Sn3SiO8 (C2)

This crystal was built from SiO2 (P41212) by replacing 75% of the Si by Ge in an ordered pattern, then replacing Ge by Sn.

Our DFT code relaxed the cell in PBEsol, with our DFT code's soft PAW datasets, plane waves to 420 eV, Gaussian smearing of 0.02 eV. That geometry also served for the hybrid PBE0@PBE (GPAW). A copy was also relaxed with the machine-learned potential SevenNet-l3i5.

Computing times, on virtual CPUs of a shared Intel Xeon (Granite Rapids) server
Method | k-points | One run
PBEsol (our DFT code) | 5×5×4 | 83 s on 1 CPU
r2SCAN (our DFT code) | 5×5×4 | 46 s on 1 CPU
PBE0@PBE (GPAW) | 3×3×2 | not given
SevenNet-l3i5 | n/a | under 1 s on 1 CPU
One run is the wall time to compute the 12-atom cell from scratch, at fixed geometry with those k-points, plus any analysis of its bands, orbitals and charges, which differs between methods.

The cell's proportions changed by 68% as it relaxed. The PBE0@PBE k-mesh misses a band edge, which was reached by a step of 0.23 eV along the PBEsol bands.

data_Sn3SiO8
_symmetry_space_group_name_H-M 'C2'
_symmetry_Int_Tables_number 5
_cell_length_a 5.685
_cell_length_b 5.669
_cell_length_c 9.563
_cell_angle_alpha 90
_cell_angle_beta 90.78
_cell_angle_gamma 90
loop_
_atom_site_label
_atom_site_fract_x
_atom_site_fract_y
_atom_site_fract_z
O1 0.4948 0.2406 0.2839
O2 0.0026 0.2492 0.1739
O3 0.263 0.9945 0.0206
O4 0.2524 0.4915 0.5515
Sn1 0 0.7396 0.5
Sn2 0.2373 0.9923 0.2311
Si1 0 0.3241 0

Band gap (eV): PBEsol gives 1.31, PBE0@PBE gives 3.77
Formation energy (eV/atom): PBEsol gives −1.849, SevenNet-l3i5 gives −1.754
Volume per atom (Å³): PBEsol gives 12.84, SevenNet-l3i5 gives 13.39
Bulk modulus (GPa): SevenNet-l3i5 gives 105

In PBEsol the gap is indirect; the valence edge is mainly O p; the conduction edge is mainly Sn s and O s. The force field rigid-ion Morse disagrees on the bulk modulus, giving 156 GPa.

At 0 K, PBEsol finds no imaginary vibration at the zone centre, though SevenNet-l3i5 finds a vibration that is very soft or unstable.